Relaxed structures: InGaSSe

Sheets with different numbers of (0001) layers were taken from layered InGaSSe, stacked as in the bulk. Indices refer to the conventional cell of the ordered crystal (R3m). Each sheet stands free in vacuum, and its atoms and in-plane lattice relaxed.

InGaSSe (R3m), relaxed in PBE+D3(BJ) (GPAW):
{"group": "R3m", "cell": {"a": 3.805, "c": 24.124}, "sites": [["Ga", "3a", 0, 0, 0.9978], ["In", "3a", 0, 0, 0.1062], ["S", "3a", 0, 0, 0.6226], ["Se", "3a", 0, 0, 0.831]]}

A sheet of InGaSSe (R3m), 2 layers, relaxed in PBE+D3(BJ) (GPAW):
8
Lattice="3.8008 0 0 -1.9004 3.2916 0 0 0 26.0679" pbc="T T F"
S 0 2.194 6.468
Ga 0 0 7.485
In 0 0 10.104
Se 0 2.194 11.511
S 1.9 1.097 14.557
Ga 0 2.194 15.571
In 0 2.194 18.188
Se 1.9 1.097 19.6

A sheet of InGaSSe (R3m), 4 layers, relaxed in PBE+D3(BJ) (GPAW):
16
Lattice="3.8028 0 0 -1.9014 3.2933 0 0 0 42.1499" pbc="T T F"
S 0 2.196 6.476
Ga 0 0 7.491
In 0 0 10.11
Se 0 2.196 11.515
S 1.901 1.098 14.54
Ga 0 2.196 15.549
In 0 2.196 18.166
Se 1.901 1.098 19.571
S 0 0 22.579
Ga 1.901 1.098 23.589
In 1.901 1.098 26.205
Se 0 0 27.61
S 0 2.196 30.636
Ga 0 0 31.647
In 0 0 34.264
Se 0 2.196 35.676
